Computed properties of PtAgRh3 (R3m)

This crystal was derived from PtAgCu3 (R3m; itself made from Cu by substitution) by replacing Cu by Rh.

The geometry is from PBE (Quantum ESPRESSO, 50 Ry cutoff) under symmetry constraints. Values from the machine-learned potential PET-OMAD-S and LDA (VASP) follow a separate relaxation.

Computing times, on virtual CPUs of a shared server
Method | k-points | One run
PBE (Quantum ESPRESSO) | 15×15×15 | 4 min on 16 CPUs
LDA (VASP) | 15×15×15 | not given
r2SCAN+rVV10 (VASP) | 15×15×15 | not given
PET-OMAD-S | n/a | under 1 s on 1 CPU
One run is the wall time to compute the 5-atom cell from scratch, at fixed geometry with those k-points, plus any analysis of its bands, orbitals and charges, which differs between methods.

The density of states is a broadened average over interpolated bands, and can be 20% or more from the value at the Fermi level itself.

Method | Formation energy (eV/atom) | Volume per atom (Å³) | Bulk modulus (GPa) | Density of states at E_F (states/eV per atom)
PBE | 0.099 | 15.05 | n/a | 1.54
PET-OMAD-S | 0.096 | 14.35 | 229 | n/a
LDA | 0.100 | 14.11 | n/a | 1.38

It has no band gap in PBE, and the states at the Fermi level are mainly Rh d.

At 0 K, PET-OMAD-S finds no imaginary vibration in a supercell of 80 atoms. In PBE it is unstable against its elements.

The crystal is trigonal (R3m). Its primitive cell in fractional coordinates:
a, b, c = 2.764, 2.764, 11.492 Å; α, β, γ = 96.91°, 96.91°, 60°
Rh 0.0038 0.0038 0.0115
Rh 0.3995 0.3995 0.1985
Rh 0.1974 0.1974 0.5923
Ag 0.6004 0.6004 0.8011
Pt 0.7989 0.7989 0.3966